Relaxed structures: Ba2MgO3

Films of Ba2MgO3 with (001) faces were cut to different thicknesses. Each has the bulk's composition, and bare surfaces. Indices refer to the conventional cell of the ordered crystal (C2/c). The in-plane lattice was held at the bulk's, and all atoms relaxed.

Ba2MgO3 (C2/c), relaxed in HSE06:
{"group": "C2/c", "cell": {"a": 5.925, "b": 11.394, "c": 12.559, "beta": 92.9}, "sites": [["Ba", "8f", 0.2375, 0.2055, 0.85], ["Ba", "8f", 0.2397, 0.1063, 0.4246], ["Mg", "8f", 0.2342, 0.4987, 0.3343], ["O", "4e", 0, 0.0036, 0.75], ["O", "4e", 0, 0.4135, 0.75], ["O", "8f", 0.1732, 0.3315, 0.3684], ["O", "8f", 0.2187, 0.0976, 0.0367]]}

Ba2MgO3 (C2/c), relaxed in PBEsol:
{"group": "C2/c", "cell": {"a": 5.873, "b": 11.325, "c": 12.499, "beta": 93.24}, "sites": [["Ba", "8f", 0.2351, 0.2059, 0.8496], ["Ba", "8f", 0.2402, 0.1066, 0.4243], ["Mg", "8f", 0.233, 0.4988, 0.3348], ["O", "4e", 0, 0.0042, 0.75], ["O", "4e", 0, 0.4093, 0.75], ["O", "8f", 0.1712, 0.3305, 0.3689], ["O", "8f", 0.2174, 0.0981, 0.0352]]}

Ba2MgO3 (C2/c), relaxed in r2SCAN+D3(BJ):
{"group": "C2/c", "cell": {"a": 5.866, "b": 11.369, "c": 12.579, "beta": 93.1}, "sites": [["Ba", "8f", 0.2346, 0.2054, 0.8493], ["Ba", "8f", 0.2427, 0.1066, 0.4248], ["Mg", "8f", 0.234, 0.4994, 0.3343], ["O", "4e", 0, 0.0013, 0.75], ["O", "4e", 0, 0.4117, 0.75], ["O", "8f", 0.1766, 0.3319, 0.3675], ["O", "8f", 0.2226, 0.0974, 0.0364]]}

The (001) surface of Ba2MgO3 (C2/c), 6.2 Å film, relaxed in HSE06:
12
Lattice="5.925 0 0 -2.9625 5.6973 0 0 0 18.3601" pbc="T T F"
O -1.978 4.443 6.73
Ba 1.547 4.336 7.008
O 1.824 2.041 7.846
Ba 4.41 2.386 7.995
Mg 1.432 0.07 8.075
O 5.748 0.115 9.18
O -0.177 4.756 9.18
Mg 4.138 0.07 10.285
Ba 1.16 2.386 10.365
O 3.746 2.041 10.514
Ba -1.901 4.336 11.352
O 1.624 4.443 11.63

The (001) surface of Ba2MgO3 (C2/c), 6.2 Å film, relaxed in PBEsol:
12
Lattice="5.8725 0 0 -2.9363 5.6626 0 0 0 18.3601" pbc="T T F"
O -1.952 4.411 6.722
Ba 1.532 4.321 7.021
O 1.822 2.043 7.86
Ba 4.39 2.382 8.003
Mg 1.434 0.071 8.071
O 5.697 0.092 9.18
O -0.176 4.68 9.18
Mg 4.088 0.071 10.289
Ba 1.131 2.382 10.357
O 3.699 2.043 10.5
Ba -1.883 4.321 11.339
O 1.6 4.411 11.638

The (001) surface of Ba2MgO3 (C2/c), 6.2 Å film, relaxed in r2SCAN:
12
Lattice="5.905 0 0 -2.9525 5.7067 0 0 0 18.3601" pbc="T T F"
O -1.949 4.458 6.715
Ba 1.53 4.353 7
O 1.804 2.042 7.846
Ba 4.407 2.39 7.983
Mg 1.43 0.069 8.073
O 5.728 0.088 9.18
O -0.177 4.763 9.18
Mg 4.122 0.069 10.287
Ba 1.145 2.39 10.377
O 3.748 2.042 10.514
Ba -1.883 4.353 11.361
O 1.596 4.458 11.645

The (001) surface of Ba2MgO3 (C2/c), 6.2 Å film, relaxed in r2SCAN+D3(BJ):
12
Lattice="5.8663 0 0 -2.9331 5.6844 0 0 0 18.3601" pbc="T T F"
O -1.92 4.445 6.703
Ba 1.514 4.34 6.989
O 1.788 2.036 7.844
Ba 4.385 2.383 7.983
Mg 1.424 0.068 8.072
O 5.691 0.075 9.18
O -0.176 4.733 9.18
Mg 4.091 0.068 10.288
Ba 1.13 2.383 10.377
O 3.728 2.036 10.516
Ba -1.865 4.34 11.371
O 1.569 4.445 11.657

The (001) surface of Ba2MgO3 (C2/c), 12.5 Å film, relaxed in HSE06:
24
Lattice="5.925 0 0 -2.9625 5.6973 0 0 0 24.5993" pbc="T T F"
O -2.005 4.401 6.692
Ba 1.522 4.263 6.947
O 1.838 1.992 7.843
Mg 1.399 0.048 8.022
Ba 4.397 2.409 8.057
O 5.699 0.064 9.131
O -0.208 4.711 9.113
Mg 4.08 0.012 10.182
Ba 1.15 2.33 10.44
O 3.739 1.937 10.658
Ba -1.862 4.515 11.35
O 1.316 4.607 11.814
O 0.937 1.09 12.786
Ba 4.115 1.182 13.25
O -1.486 3.76 13.941
Ba 1.103 3.367 14.159
Mg -1.826 5.686 14.418
O 2.462 0.987 15.487
O 2.479 5.633 15.469
Ba 3.782 3.288 16.542
Mg 0.855 5.649 16.578
O 0.416 3.705 16.757
Ba 0.731 1.434 17.652
O 4.258 1.296 17.907

The (001) surface of Ba2MgO3 (C2/c), 12.5 Å film, relaxed in PBEsol:
24
Lattice="5.8725 0 0 -2.9363 5.6626 0 0 0 24.5993" pbc="T T F"
O -1.965 4.366 6.699
Ba 1.52 4.249 6.979
O 1.849 1.995 7.878
Mg 1.41 0.05 8.031
Ba 4.388 2.403 8.082
O 5.649 0.05 9.127
O -0.204 4.641 9.137
Mg 4.04 0.013 10.198
Ba 1.134 2.322 10.447
O 3.706 1.94 10.675
Ba -1.844 4.485 11.35
O 1.315 4.573 11.833
O 0.919 1.089 12.767
Ba 4.077 1.177 13.249
O -1.473 3.723 13.924
Ba 1.1 3.34 14.152
Mg -1.807 5.65 14.401
O 2.438 1.022 15.462
O 2.457 5.612 15.472
Ba 3.718 3.259 16.517
Mg 0.824 5.613 16.569
O 0.384 3.667 16.721
Ba 0.713 1.413 17.62
O 4.198 1.296 17.9

The (001) surface of Ba2MgO3 (C2/c), 12.5 Å film, relaxed in r2SCAN:
24
Lattice="5.905 0 0 -2.9525 5.7067 0 0 0 24.5993" pbc="T T F"
O -1.975 4.413 6.666
Ba 1.508 4.28 6.923
O 1.821 1.993 7.824
Mg 1.403 0.045 8.007
Ba 4.396 2.407 8.031
O 5.693 0.041 9.125
O -0.196 4.719 9.096
Mg 4.073 0.01 10.175
Ba 1.139 2.334 10.43
O 3.746 1.938 10.643
Ba -1.84 4.519 11.342
O 1.293 4.617 11.812
O 0.952 1.09 12.787
Ba 4.085 1.187 13.258
O -1.5 3.769 13.957
Ba 1.106 3.373 14.169
Mg -1.827 5.697 14.424
O 2.441 0.988 15.503
O 2.458 5.666 15.474
Ba 3.755 3.299 16.569
Mg 0.843 5.662 16.592
O 0.425 3.714 16.775
Ba 0.738 1.427 17.676
O 4.221 1.294 17.933

The (001) surface of Ba2MgO3 (C2/c), 12.5 Å film, relaxed in r2SCAN+D3(BJ):
24
Lattice="5.8663 0 0 -2.9331 5.6844 0 0 0 24.5993" pbc="T T F"
O -1.942 4.396 6.661
Ba 1.498 4.266 6.92
O 1.809 1.985 7.826
Mg 1.403 0.041 8.011
Ba 4.378 2.394 8.033
O 5.662 0.03 9.129
O -0.188 4.689 9.101
Mg 4.049 0.007 10.18
Ba 1.129 2.325 10.431
O 3.729 1.93 10.643
Ba -1.819 4.499 11.344
O 1.278 4.597 11.817
O 0.953 1.087 12.782
Ba 4.051 1.185 13.255
O -1.498 3.754 13.956
Ba 1.102 3.359 14.169
Mg -1.818 5.677 14.419
O 2.419 0.995 15.499
O 2.435 5.654 15.47
Ba 3.719 3.29 16.566
Mg 0.828 5.643 16.588
O 0.422 3.699 16.774
Ba 0.733 1.418 17.679
O 4.173 1.288 17.938

The (001) surface of Ba2MgO3 (C2/c), 18.7 Å film, relaxed in HSE06:
36
Lattice="5.925 0 0 -2.9625 5.6973 0 0 0 30.8386" pbc="T T F"
O -2.016 4.407 6.68
Ba 1.512 4.27 6.932
O 1.826 1.997 7.819
Mg 1.391 0.054 8.008
Ba 4.384 2.41 8.037
O 5.695 0.069 9.123
O -0.212 4.719 9.098
Mg 4.073 0.019 10.173
Ba 1.135 2.346 10.421
O 3.726 1.948 10.632
Ba -1.871 4.527 11.326
O 1.31 4.612 11.81
O 0.91 1.117 12.753
Ba 4.087 1.223 13.223
O -1.479 3.788 13.929
Ba 1.088 3.369 14.164
Mg -1.862 5.691 14.367
O 2.431 0.999 15.419
O 2.431 5.656 15.419
Mg 0.799 5.691 16.472
Ba 3.774 3.369 16.674
O 0.416 3.788 16.91
Ba 0.774 1.223 17.616
O 3.952 1.117 18.086
O -2.374 4.612 19.029
Ba 0.808 4.527 19.513
O 1.135 1.948 20.206
Ba 3.726 2.346 20.418
Mg 0.788 0.019 20.666
O 5.092 0.069 21.716
O -0.852 4.719 21.74
Mg 3.47 0.054 22.831
Ba 0.478 2.41 22.802
O 3.035 1.997 23.02
Ba 3.35 4.27 23.907
O 0.952 4.407 24.159

The (001) surface of Ba2MgO3 (C2/c), 18.7 Å film, relaxed in PBEsol:
36
Lattice="5.8725 0 0 -2.9363 5.6626 0 0 0 30.8386" pbc="T T F"
O -1.961 4.37 6.703
Ba 1.524 4.254 6.979
O 1.852 1.998 7.868
Mg 1.416 0.053 8.033
Ba 4.39 2.402 8.077
O 5.66 0.052 9.137
O -0.193 4.647 9.139
Mg 4.049 0.019 10.205
Ba 1.134 2.34 10.443
O 3.708 1.95 10.663
Ba -1.839 4.498 11.342
O 1.324 4.58 11.846
O 0.909 1.118 12.748
Ba 4.06 1.221 13.237
O -1.448 3.754 13.931
Ba 1.098 3.346 14.175
Mg -1.833 5.658 14.366
O 2.409 1.043 15.419
O 2.409 5.618 15.419
Mg 0.779 5.658 16.473
Ba 3.72 3.346 16.664
O 0.393 3.754 16.908
Ba 0.759 1.221 17.602
O 3.909 1.118 18.09
O 3.494 4.58 18.993
Ba 0.784 4.498 19.496
O 1.11 1.95 20.175
Ba 3.685 2.34 20.396
Mg 0.769 0.019 20.633
O 5.031 0.052 21.702
O -0.861 4.647 21.7
Mg 3.402 0.053 22.806
Ba 0.428 2.402 22.761
O 2.967 1.998 22.97
Ba 3.294 4.254 23.86
O 0.906 4.37 24.136

The (001) surface of Ba2MgO3 (C2/c), 18.7 Å film, relaxed in r2SCAN:
36
Lattice="5.905 0 0 -2.9525 5.7067 0 0 0 30.8386" pbc="T T F"
O -1.979 4.417 6.641
Ba 1.502 4.284 6.894
O 1.814 1.996 7.787
Mg 1.4 0.049 7.98
Ba 4.387 2.406 7.997
O 5.692 0.045 9.103
O -0.196 4.726 9.069
Mg 4.071 0.016 10.152
Ba 1.129 2.351 10.397
O 3.737 1.948 10.603
Ba -1.844 4.533 11.307
O 1.292 4.624 11.795
O 0.926 1.119 12.742
Ba 4.065 1.23 13.214
O -1.49 3.8 13.931
Ba 1.096 3.378 14.164
Mg 1.097 0 14.362
O 2.422 1.008 15.419
O 2.422 5.688 15.419
Mg 3.748 0 16.476
Ba 3.749 3.378 16.675
O 0.43 3.8 16.907
Ba 0.78 1.23 17.625
O 3.919 1.119 18.097
O -2.352 4.624 19.044
Ba 0.784 4.533 19.532
O 1.108 1.948 20.236
Ba 3.716 2.351 20.442
Mg 0.774 0.016 20.687
O 5.058 0.045 21.736
O -0.865 4.726 21.77
Ba 0.458 2.406 22.842
Mg 3.445 0.049 22.859
O 3.031 1.996 23.051
Ba 3.343 4.284 23.944
O 0.919 4.417 24.198

The (001) surface of Ba2MgO3 (C2/c), 18.7 Å film, relaxed in r2SCAN+D3(BJ):
36
Lattice="5.8663 0 0 -2.9331 5.6844 0 0 0 30.8386" pbc="T T F"
O -1.949 4.401 6.644
Ba 1.49 4.272 6.9
O 1.799 1.99 7.798
Mg 1.396 0.047 7.992
Ba 4.368 2.395 8.009
O 5.658 0.035 9.114
O -0.191 4.698 9.082
Mg 4.046 0.015 10.165
Ba 1.118 2.343 10.406
O 3.719 1.941 10.612
Ba -1.825 4.513 11.318
O 1.278 4.605 11.808
O 0.929 1.116 12.744
Ba 4.036 1.227 13.218
O -1.484 3.785 13.938
Ba 1.096 3.365 14.17
Mg 1.093 0.003 14.363
O 2.407 1.016 15.419
O 2.407 5.675 15.419
Mg 3.721 0.003 16.475
Ba 3.717 3.365 16.668
O 0.431 3.785 16.901
Ba 0.778 1.227 17.62
O 3.884 1.116 18.094
O -2.332 4.605 19.031
Ba 0.772 4.513 19.521
O 1.094 1.941 20.227
Ba 3.695 2.343 20.433
Mg 0.768 0.015 20.673
O 5.022 0.035 21.725
O -0.862 4.698 21.756
Mg 3.417 0.047 22.846
Ba 0.446 2.395 22.83
O 3.014 1.99 23.041
Ba 3.324 4.272 23.939
O 0.896 4.401 24.195
